Monoclinic Cd5S2Se2Te from first principles

The starting structure is that of CdS (F-43m), with 2/5 of the S replaced by Se and 1/5 of the S replaced by Te in one ordered arrangement.

Method
We optimised the atoms and lattice with plane-wave HSE06 in our DFT code, keeping the symmetry. We then ran r2SCAN+SOC (our DFT code) on the result. For comparison we relaxed it with r2SCAN (our DFT code).

Computing times, on virtual CPUs of a shared AMD EPYC server
Method | k-points | One run
HSE06 (our DFT code) | 6×4×6 | 98 s on 8 CPUs
HSE06 (VASP) | 4×3×4 | not given
r2SCAN (our DFT code) | 6×4×6 | 83 s on 2 CPUs
SCAN+rVV10 (VASP) | 6×4×6 | not given
r2SCAN+SOC (our DFT code) | 6×4×6 | 2.4 min on 6 CPUs
HISS (our DFT code) | 4×3×4 | 2.7 min on 2 CPUs
One run is the wall time to compute the 10-atom cell from scratch, at fixed geometry with those k-points, plus any analysis of its bands, orbitals and charges, which differs between methods. Semilocal runs correct the energies, forces and stresses of HSE06 (VASP) and HISS (our DFT code) for a coarse k-mesh, and a single run's time leaves them out.

The formation energy's elemental references include the S8 molecule.

Structure
The crystal is monoclinic (Cm). Its primitive cell in JSON:
{"lattice_angstrom": [[0.0, 4.3282, 0.0], [-1.6584, 0.0, 5.8718], [11.2648, -2.1641, 0.02]], "species": ["S", "S", "Se", "Se", "Cd", "Cd", "Cd", "Cd", "Cd", "Te"], "fractional": [[0.4944, 0.244, 0.9887], [0.8996, 0.6513, 0.7992], [0.703, 0.4515, 0.406], [0.3067, 0.0578, 0.6133], [0.9903, 0.0098, 0.9807], [0.404, 0.4253, 0.808], [0.8034, 0.8014, 0.6068], [0.2062, 0.2023, 0.4124], [0.5959, 0.5582, 0.1918], [0.0965, 0.8485, 0.193]]}

Stability
At 0 K, PBEsol in our DFT code finds no imaginary vibration at the zone centre.

Properties
Method | Band gap (eV) | Formation energy (eV/atom) | Volume per atom (Å³) | Harmonic-mean electron mass (m_e)
HSE06 | 1.22 | −0.724 | 28.64 | n/a
r2SCAN | 0.81 | −0.733 | 28.52 | 0.109
r2SCAN+SOC | 0.74 | n/a | n/a | n/a

In HSE06 the gap is direct; the valence edge is mainly Te p. Local-orbital PBEsol in the program GPAW disagrees on the band gap, giving 0.28 eV. PBEsol in our DFT code disagrees on the band gap, giving 0.30 eV.